Relaxed structures: Bi2CuO4

In Bi2CuO4, every Bi atom was replaced by Sc, As or In. Each began in the structure of Bi2CuO4, and the atoms and the lattice relaxed within its symmetry.

Bi2CuO4 (P4/ncc), spin-polarized, not the ground state, relaxed in HISS:
{"group": "P4/ncc", "origin": 2, "cell": {"a": 8.525, "c": 5.803}, "sites": [["Bi", "8f", 0.0795, 0.5795, 0.25], ["Cu", "4c", 0.25, 0.25, 0.4238], ["O", "16g", 0.053, 0.139, 0.9134]]}

Sc2CuO4 (P4/ncc), spin-polarized, not the ground state, relaxed in PBEsol:
{"group": "P4/ncc", "origin": 2, "cell": {"a": 7.43, "c": 5.597}, "sites": [["Cu", "4c", 0.25, 0.25, 0.4416], ["O", "16g", 0.0016, 0.179, 0.9178], ["Sc", "8f", 0.0698, 0.5698, 0.25]]}

Sc2CuO4 (P4/ncc), spin-polarized, not the ground state, relaxed in HSE06:
{"group": "P4/ncc", "origin": 2, "cell": {"a": 7.48, "c": 5.605}, "sites": [["Cu", "4c", 0.25, 0.25, 0.4436], ["O", "16g", 0.004, 0.1787, 0.9186], ["Sc", "8f", 0.0696, 0.5696, 0.25]]}

Sc2CuO4 (P4/ncc), spin-polarized, not the ground state, relaxed in HISS:
{"group": "P4/ncc", "origin": 2, "cell": {"a": 7.464, "c": 5.589}, "sites": [["Cu", "4c", 0.25, 0.25, 0.4435], ["O", "16g", 0.0049, 0.1788, 0.9185], ["Sc", "8f", 0.0703, 0.5703, 0.25]]}

As2CuO4 (P4/ncc), spin-polarized, not the ground state, relaxed in PBEsol:
{"group": "P4/ncc", "origin": 2, "cell": {"a": 8.385, "c": 5.219}, "sites": [["As", "8f", 0.066, 0.566, 0.25], ["Cu", "4c", 0.25, 0.25, 0.4163], ["O", "16g", 0.0547, 0.1271, 0.9132]]}

As2CuO4 (P4/ncc), spin-polarized, not the ground state, relaxed in HSE06:
{"group": "P4/ncc", "origin": 2, "cell": {"a": 8.44, "c": 5.246}, "sites": [["As", "8f", 0.0645, 0.5645, 0.25], ["Cu", "4c", 0.25, 0.25, 0.4158], ["O", "16g", 0.0587, 0.1227, 0.9149]]}

As2CuO4 (P4/ncc), spin-polarized, not the ground state, relaxed in HISS:
{"group": "P4/ncc", "origin": 2, "cell": {"a": 8.395, "c": 5.208}, "sites": [["As", "8f", 0.065, 0.565, 0.25], ["Cu", "4c", 0.25, 0.25, 0.4156], ["O", "16g", 0.06, 0.1212, 0.915]]}

In2CuO4 (P4/ncc), spin-polarized, not the ground state, relaxed in r2SCAN:
{"group": "P4/ncc", "origin": 2, "cell": {"a": 7.663, "c": 5.738}, "sites": [["Cu", "4c", 0.25, 0.25, 0.4455], ["In", "8f", 0.0734, 0.5734, 0.25], ["O", "16g", 0.0078, 0.1815, 0.9216]]}

In2CuO4 (P4/ncc), spin-polarized, not the ground state, relaxed in PBEsol:
{"group": "P4/ncc", "origin": 2, "cell": {"a": 7.655, "c": 5.748}, "sites": [["Cu", "4c", 0.25, 0.25, 0.446], ["In", "8f", 0.0735, 0.5735, 0.25], ["O", "16g", 0.008, 0.1814, 0.9215]]}

In2CuO4 (P4/ncc), spin-polarized, not the ground state, relaxed in HSE06:
{"group": "P4/ncc", "origin": 2, "cell": {"a": 7.663, "c": 5.726}, "sites": [["Cu", "4c", 0.25, 0.25, 0.4465], ["In", "8f", 0.0726, 0.5726, 0.25], ["O", "16g", 0.0083, 0.1816, 0.9223]]}

In2CuO4 (P4/ncc), spin-polarized, not the ground state, relaxed in HISS:
{"group": "P4/ncc", "origin": 2, "cell": {"a": 7.616, "c": 5.681}, "sites": [["Cu", "4c", 0.25, 0.25, 0.4461], ["In", "8f", 0.0732, 0.5732, 0.25], ["O", "16g", 0.0083, 0.1816, 0.9219]]}

In2CuO4 (P4/ncc), held on the lattice of Bi2CuO4, spin-polarized, relaxed in r2SCAN:
{"group": "P4/ncc", "origin": 2, "cell": {"a": 8.497, "c": 5.848}, "sites": [["Cu", "4c", 0.25, 0.25, 0.4737], ["In", "8f", 0.0451, 0.5451, 0.25], ["O", "16g", 0.0304, 0.1685, 0.9569]]}

In2CuO4 (P4/ncc), held on the lattice of Bi2CuO4, spin-polarized, relaxed in PBEsol:
{"group": "P4/ncc", "origin": 2, "cell": {"a": 8.373, "c": 5.897}, "sites": [["Cu", "4c", 0.25, 0.25, 0.4703], ["In", "8f", 0.0481, 0.5481, 0.25], ["O", "16g", 0.0273, 0.1715, 0.9527]]}

In2CuO4 (P4/ncc), held on the lattice of Bi2CuO4, spin-polarized, relaxed in HSE06:
{"group": "P4/ncc", "origin": 2, "cell": {"a": 8.538, "c": 5.877}, "sites": [["Cu", "4c", 0.25, 0.25, 0.4812], ["In", "8f", 0.0363, 0.5363, 0.25], ["O", "16g", 0.0338, 0.1654, 0.9674]]}

In2CuO4 (P4/ncc), held on the lattice of Bi2CuO4, spin-polarized, relaxed in HISS:
{"group": "P4/ncc", "origin": 2, "cell": {"a": 8.525, "c": 5.802}, "sites": [["Cu", "4c", 0.25, 0.25, 0.4801], ["In", "8f", 0.0373, 0.5373, 0.25], ["O", "16g", 0.0349, 0.1643, 0.967]]}
